Relaxed structures: VOCl

Biaxial strain was applied to a sheet of VOCl in its plane. Positive strain is tensile. Only the atoms relaxed in the strained cells.

A sheet of VOCl, spin-polarized, relaxed in r2SCAN (VASP):
6
Lattice="3.761 0 0 0 3.3283 0 0 0 18.1344" pbc="T T F"
Cl 0 0 6.45
V 0 1.664 8.145
O 1.881 1.664 8.721
O 0 0 9.413
V 1.881 0 9.989
Cl 1.881 1.664 11.684

A sheet of VOCl, spin-polarized, relaxed in vdW-DF-C09 (SIESTA):
6
Lattice="3.8285 0 0 0 3.2814 0 0 0 18.1344" pbc="T T F"
Cl 0 0 6.548
V 0 1.641 8.232
O 1.914 1.641 8.622
O 0 0 9.513
V 1.914 0 9.903
Cl 1.914 1.641 11.586

A sheet of VOCl, -2% biaxial strain in its plane, spin-polarized, relaxed in r2SCAN (VASP):
6
Lattice="3.6859 0 0 0 3.2617 0 0 0 18.1344" pbc="T T F"
Cl 0 0 6.395
V 0 1.631 8.108
O 1.843 1.631 8.734
O 0 0 9.4
V 1.843 0 10.027
Cl 1.843 1.631 11.74

A sheet of VOCl, -2% biaxial strain in its plane, spin-polarized, relaxed in PBEsol (VASP):
6
Lattice="3.7554 0 0 0 3.2089 0 0 0 18.1344" pbc="T T F"
Cl 0 0 6.5
V 0 1.604 8.188
O 1.878 1.604 8.642
O 0 0 9.493
V 1.878 0 9.947
Cl 1.878 1.604 11.635

A sheet of VOCl, -2% biaxial strain in its plane, spin-polarized, relaxed in vdW-DF-C09 (SIESTA):
6
Lattice="3.7517 0 0 0 3.216 0 0 0 18.1344" pbc="T T F"
Cl 0 0 6.45
V 0 1.608 8.155
O 1.876 1.608 8.667
O 0 0 9.468
V 1.876 0 9.98
Cl 1.876 1.608 11.685

A sheet of VOCl, -1% biaxial strain in its plane, spin-polarized, relaxed in r2SCAN (VASP):
6
Lattice="3.7235 0 0 0 3.295 0 0 0 18.1344" pbc="T T F"
Cl 0 0 6.422
V 0 1.647 8.126
O 1.862 1.647 8.728
O 0 0 9.406
V 1.862 0 10.008
Cl 1.862 1.647 11.712

A sheet of VOCl, -1% biaxial strain in its plane, spin-polarized, relaxed in PBEsol (VASP):
6
Lattice="3.7937 0 0 0 3.2417 0 0 0 18.1344" pbc="T T F"
Cl 0 0 6.549
V 0 1.621 8.226
O 1.897 1.621 8.621
O 0 0 9.513
V 1.897 0 9.908
Cl 1.897 1.621 11.586

A sheet of VOCl, -1% biaxial strain in its plane, spin-polarized, relaxed in vdW-DF-C09 (SIESTA):
6
Lattice="3.7899 0 0 0 3.2488 0 0 0 18.1344" pbc="T T F"
Cl 0 0 6.504
V 0 1.624 8.197
O 1.895 1.624 8.639
O 0 0 9.495
V 1.895 0 9.937
Cl 1.895 1.624 11.63

A sheet of VOCl, +1% biaxial strain in its plane, spin-polarized, relaxed in r2SCAN (VASP):
6
Lattice="3.7987 0 0 0 3.3615 0 0 0 18.1344" pbc="T T F"
Cl 0 0 6.477
V 0 1.681 8.163
O 1.899 1.681 8.714
O 0 0 9.42
V 1.899 0 9.971
Cl 1.899 1.681 11.657

A sheet of VOCl, +1% biaxial strain in its plane, spin-polarized, relaxed in PBEsol (VASP):
6
Lattice="3.8703 0 0 0 3.3072 0 0 0 18.1344" pbc="T T F"
Cl 0 0 6.612
V 0 1.654 8.275
O 1.935 1.654 8.612
O 0 0 9.522
V 1.935 0 9.859
Cl 1.935 1.654 11.522

A sheet of VOCl, +1% biaxial strain in its plane, spin-polarized, relaxed in vdW-DF-C09 (SIESTA):
6
Lattice="3.8665 0 0 0 3.3145 0 0 0 18.1344" pbc="T T F"
Cl 0 0 6.58
V 0 1.657 8.257
O 1.933 1.657 8.617
O 0 0 9.518
V 1.933 0 9.878
Cl 1.933 1.657 11.554

A sheet of VOCl, +2% biaxial strain in its plane, spin-polarized, relaxed in r2SCAN (VASP):
6
Lattice="3.8364 0 0 0 3.3948 0 0 0 18.1344" pbc="T T F"
Cl 0 0 6.505
V 0 1.697 8.182
O 1.918 1.697 8.706
O 0 0 9.428
V 1.918 0 9.952
Cl 1.918 1.697 11.63

A sheet of VOCl, +2% biaxial strain in its plane, spin-polarized, relaxed in PBEsol (VASP):
6
Lattice="3.9087 0 0 0 3.3399 0 0 0 18.1344" pbc="T T F"
Cl 0 0 6.638
V 0 1.67 8.294
O 1.954 1.67 8.612
O 0 0 9.522
V 1.954 0 9.84
Cl 1.954 1.67 11.496

A sheet of VOCl, +2% biaxial strain in its plane, spin-polarized, relaxed in vdW-DF-C09 (SIESTA):
6
Lattice="3.9048 0 0 0 3.3473 0 0 0 18.1344" pbc="T T F"
Cl 0 0 6.608
V 0 1.674 8.277
O 1.952 1.674 8.615
O 0 0 9.52
V 1.952 0 9.857
Cl 1.952 1.674 11.526
